Trigonal Y3NiCd2 from first principles

This crystal was derived from Y3PtZn2 (P-3m1) by replacing Zn by Cd, then replacing Pt by Ni.

Method
VASP relaxed the cell in r2SCAN, with PBE PAW potentials (Ni, Y_sv, Cd), a 450 eV cutoff, Gaussian smearing of 0.1 eV. That geometry also served for TM (VASP). A copy was also relaxed with PBEsol (GPAW) and the machine-learned potential MACE-MPA-0.

Computing times, on virtual CPUs of a shared Intel Xeon server
Method | k-points | One run
r2SCAN (VASP) | 9×9×7 | not given
r2SCAN (GPAW) | 9×9×7 | 2.7 min on 8 CPUs
PBEsol (GPAW) | 9×9×7 | 3.4 min on 2 CPUs
TM (VASP) | 9×9×7 | not given
MACE-MPA-0 | n/a | under 1 s on 1 CPU
PBEsol+DMFT (w2dynamics) | 8×8×6 | not given
One run is the wall time to compute the 6-atom cell from scratch, at fixed geometry with those k-points, plus any analysis of its bands, orbitals and charges, which differs between methods. DMFT's k-points and times are for primitive cells, which can have fewer atoms, and one run covers its bands and all the iterations of its loop.

The properties listed below are for a state with no moment on Ni. TM is Tao and Mo's meta-GGA, which comes from an expansion of the density matrix. The density of states is a broadened average over interpolated bands, and can be 20% or more from the value at the Fermi level itself.

Properties
Property | r2SCAN | PBEsol | MACE-MPA-0 | TM
Formation energy (eV/atom) | −0.328 | −0.317 | −0.302 | n/a
Volume per atom (Å³) | 23.71 | 22.78 | 24.05 | n/a
Bulk modulus (GPa) | n/a | n/a | 62 | n/a
Density of states at E_F (states/eV per atom) | 0.62 | 0.66 | n/a | 0.69

It has no band gap in r2SCAN, and the states at the Fermi level are mainly Y d and Ni d. Dynamical mean-field theory (PBEsol+DMFT in w2dynamics; U = 8.5 eV and J = 0.93 eV on Ni d) describes the paramagnet at 600 K. Such results depend on U and J. The paramagnet is a Fermi liquid. It has a mass enhancement of 1.1 and no large unscreened d moment.

Stability
At 0 K, MACE-MPA-0 finds it unstable, with imaginary vibration in a supercell of 48 atoms (down to 40i cm⁻¹).

Structure
The crystal is trigonal (P-3m1). Its primitive cell in extended XYZ format, in Å:
6
Lattice="5.0947 0 0 -2.5473 4.4121 0 0 0 6.3299" pbc="T T T"
Cd 0 2.941 5.391
Cd 2.547 1.471 0.939
Y 0 0 0
Y 0 2.941 2.254
Y 2.547 1.471 4.076
Ni 0 0 3.165